Relaxed structures: Hf6PtBi

One point defect at a time was put into Hf6PtBi: Bi-on-Hf antisite; Pt vacancy; Bi vacancy. The perfect cell has 32 atoms. Its lattice was held, and the atoms relaxed.

Hf6PtBi (Pm-3), relaxed in r2SCAN:
{"group": "Pm-3", "cell": {"a": 5.502}, "sites": [["Bi", "1b", 0.5, 0.5, 0.5], ["Hf", "6g", 0, 0.242, 0.5], ["Pt", "1a", 0, 0, 0]]}

Hf6PtBi (Pm-3), relaxed in PBEsol:
{"group": "Pm-3", "cell": {"a": 5.455}, "sites": [["Bi", "1b", 0.5, 0.5, 0.5], ["Hf", "6g", 0, 0.2424, 0.5], ["Pt", "1a", 0, 0, 0]]}

A neutral Bi-on-Hf antisite in Hf6PtBi (Pm-3), 32-atom cell, relaxed in r2SCAN:
{"group": "Imm2", "cell": {"a": 11.004, "b": 11.004, "c": 11.004}, "sites": [["Bi", "2a", 0, 0, 0.1334], ["Bi", "4d", 0, 0.2505, 0.5003], ["Bi", "4d", 0, 0.2593, 0.9935], ["Hf", "2a", 0, 0, 0.3795], ["Hf", "2a", 0, 0, 0.6329], ["Hf", "2a", 0, 0, 0.8738], ["Hf", "2b", 0, 0.5, 0.1279], ["Hf", "2b", 0, 0.5, 0.3706], ["Hf", "2b", 0, 0.5, 0.6273], ["Hf", "2b", 0, 0.5, 0.8669], ["Hf", "8e", 0.1293, 0.2539, 0.2509], ["Hf", "8e", 0.1298, 0.2455, 0.7496], ["Hf", "8e", 0.2478, 0.1212, 0.4997], ["Hf", "8e", 0.2486, 0.3779, 0.4997], ["Pt", "4c", 0.2353, 0.5, 0.7519], ["Pt", "4c", 0.2491, 0, 0.7482]]}

A neutral Bi-on-Hf antisite in Hf6PtBi (Pm-3), 32-atom cell, relaxed in PBEsol:
{"group": "Imm2", "cell": {"a": 10.909, "b": 10.909, "c": 10.909}, "sites": [["Bi", "2a", 0, 0, 0.1336], ["Bi", "4d", 0, 0.2506, 0.5002], ["Bi", "4d", 0, 0.2586, 0.9941], ["Hf", "2a", 0, 0, 0.3804], ["Hf", "2a", 0, 0, 0.6326], ["Hf", "2a", 0, 0, 0.8735], ["Hf", "2b", 0, 0.5, 0.1276], ["Hf", "2b", 0, 0.5, 0.3706], ["Hf", "2b", 0, 0.5, 0.627], ["Hf", "2b", 0, 0.5, 0.8671], ["Hf", "8e", 0.1292, 0.2539, 0.2509], ["Hf", "8e", 0.1295, 0.2455, 0.7494], ["Hf", "8e", 0.2481, 0.1213, 0.4998], ["Hf", "8e", 0.2484, 0.3778, 0.4998], ["Pt", "4c", 0.2369, 0.5, 0.7514], ["Pt", "4c", 0.2489, 0, 0.7485]]}

A neutral Pt vacancy in Hf6PtBi (Pm-3), 32-atom cell, relaxed in r2SCAN:
{"group": "Im-3", "cell": {"a": 11.004}, "sites": [["Bi", "8c", 0.25, 0.25, 0.25], ["Hf", "24g", 0, 0.1218, 0.2573], ["Hf", "24g", 0, 0.3781, 0.2513], ["Pt", "6b", 0, 0, 0.5]]}

A neutral Pt vacancy in Hf6PtBi (Pm-3), 32-atom cell, relaxed in PBEsol:
{"group": "Im-3", "cell": {"a": 10.909}, "sites": [["Bi", "8c", 0.25, 0.25, 0.25], ["Hf", "24g", 0, 0.1221, 0.2568], ["Hf", "24g", 0, 0.3781, 0.2516], ["Pt", "6b", 0, 0, 0.5]]}

A neutral Bi vacancy in Hf6PtBi (Pm-3), 32-atom cell, relaxed in r2SCAN:
{"group": "Im-3", "cell": {"a": 11.004}, "sites": [["Bi", "6b", 0, 0, 0.5], ["Hf", "24g", 0, 0.2466, 0.1289], ["Hf", "24g", 0, 0.2502, 0.3712], ["Pt", "8c", 0.25, 0.25, 0.25]]}

A neutral Bi vacancy in Hf6PtBi (Pm-3), 32-atom cell, relaxed in PBEsol:
{"group": "Im-3", "cell": {"a": 10.909}, "sites": [["Bi", "6b", 0, 0, 0.5], ["Hf", "24g", 0, 0.2458, 0.1283], ["Hf", "24g", 0, 0.2506, 0.3713], ["Pt", "8c", 0.25, 0.25, 0.25]]}
